Relaxed structures: MnCu6Ga

In MnCu6Ga, one Cu atom in 24 (site 2 of 4) was replaced by Co or Au. All runs used one cell of 32 atoms, in which the atoms and the lattice relaxed.

MnCu6Ga (Amm2), spin-polarized, relaxed in r2SCAN:
{"group": "Amm2", "cell": {"a": 4.238, "b": 5.146, "c": 8.975}, "sites": [["Cu", "2a", 0, 0, 0.4993], ["Cu", "2b", 0.5, 0, 0.1681], ["Cu", "4d", 0, 0.2467, 0.2514], ["Cu", "4e", 0.5, 0.2462, 0.415], ["Ga", "2b", 0.5, 0, 0.6664], ["Mn", "2a", 0, 0, 0]]}

Co substituting for Cu (site 2 of 4) in MnCu6Ga (Amm2), 1 in 24, spin-polarized, relaxed in r2SCAN:
{"group": "Fmm2", "cell": {"a": 8.47, "b": 10.275, "c": 17.933}, "sites": [["Co", "4a", 0, 0, 0.7493], ["Cu", "4a", 0, 0, 0.2509], ["Cu", "8b", 0.25, 0.25, 0.1655], ["Cu", "8c", 0, 0.1224, 0.8739], ["Cu", "8c", 0, 0.1243, 0.3736], ["Cu", "8c", 0, 0.1262, 0.6236], ["Cu", "8c", 0, 0.1264, 0.1252], ["Cu", "8c", 0, 0.25, 0.0003], ["Cu", "8d", 0.25, 0, 0.9157], ["Cu", "16e", 0.2492, 0.1229, 0.2929], ["Cu", "16e", 0.2496, 0.1267, 0.0427], ["Ga", "8b", 0.25, 0.25, 0.4169], ["Ga", "8d", 0.2485, 0, 0.668], ["Mn", "4a", 0, 0, 0.0001], ["Mn", "4a", 0, 0, 0.4989], ["Mn", "8c", 0, 0.2439, 0.75]]}

Co substituting for Cu (site 2 of 4) in MnCu6Ga (Amm2), 1 in 24, spin-polarized, relaxed in PBEsol:
{"group": "Fmm2", "cell": {"a": 8.401, "b": 10.183, "c": 17.786}, "sites": [["Co", "4a", 0, 0, 0.7489], ["Cu", "4a", 0, 0, 0.2506], ["Cu", "8b", 0.25, 0.25, 0.1662], ["Cu", "8c", 0, 0.1219, 0.8738], ["Cu", "8c", 0, 0.1246, 0.3733], ["Cu", "8c", 0, 0.1261, 0.1256], ["Cu", "8c", 0, 0.1266, 0.6231], ["Cu", "8c", 0, 0.2498, 0.0006], ["Cu", "8d", 0.2498, 0, 0.4163], ["Cu", "16e", 0.2491, 0.124, 0.2924], ["Cu", "16e", 0.2492, 0.1255, 0.0424], ["Ga", "8b", 0.25, 0.25, 0.4172], ["Ga", "8d", 0.2446, 0, 0.6687], ["Mn", "4a", 0, 0, 0.0003], ["Mn", "4a", 0, 0, 0.4986], ["Mn", "8c", 0, 0.242, 0.7498]]}

Au substituting for Cu (site 2 of 4) in MnCu6Ga (Amm2), 1 in 24, spin-polarized, relaxed in r2SCAN:
{"group": "Fmm2", "cell": {"a": 8.529, "b": 10.379, "c": 18.011}, "sites": [["Au", "4a", 0, 0, 0.7493], ["Cu", "4a", 0, 0, 0.2508], ["Cu", "8b", 0.25, 0.25, 0.1656], ["Cu", "8c", 0, 0.1224, 0.3752], ["Cu", "8c", 0, 0.1262, 0.8774], ["Cu", "8c", 0, 0.1277, 0.124], ["Cu", "8c", 0, 0.1301, 0.6216], ["Cu", "8c", 0, 0.2499, 0.5002], ["Cu", "8d", 0.25, 0, 0.9163], ["Cu", "16e", 0.2454, 0.1251, 0.2936], ["Cu", "16e", 0.2497, 0.1273, 0.0419], ["Ga", "8b", 0.25, 0.25, 0.4172], ["Ga", "8d", 0.2424, 0, 0.1641], ["Mn", "4a", 0, 0, 0.0008], ["Mn", "4a", 0, 0, 0.5002], ["Mn", "8c", 0, 0.2456, 0.2502]]}

Au substituting for Cu (site 2 of 4) in MnCu6Ga (Amm2), 1 in 24, spin-polarized, relaxed in PBEsol:
{"group": "Fmm2", "cell": {"a": 8.473, "b": 10.313, "c": 17.821}, "sites": [["Au", "4a", 0, 0, 0.7496], ["Cu", "4a", 0, 0, 0.251], ["Cu", "8b", 0.25, 0.25, 0.1662], ["Cu", "8c", 0, 0.1221, 0.3754], ["Cu", "8c", 0, 0.1258, 0.8776], ["Cu", "8c", 0, 0.1279, 0.1243], ["Cu", "8c", 0, 0.1301, 0.6219], ["Cu", "8c", 0, 0.2499, 0.5004], ["Cu", "8d", 0.25, 0, 0.9167], ["Cu", "16e", 0.2455, 0.1261, 0.2928], ["Cu", "16e", 0.2497, 0.1262, 0.0413], ["Ga", "8b", 0.25, 0.25, 0.4169], ["Ga", "8d", 0.2427, 0, 0.1639], ["Mn", "4a", 0, 0, 0.0012], ["Mn", "4a", 0, 0, 0.5006], ["Mn", "8c", 0, 0.2457, 0.2506]]}
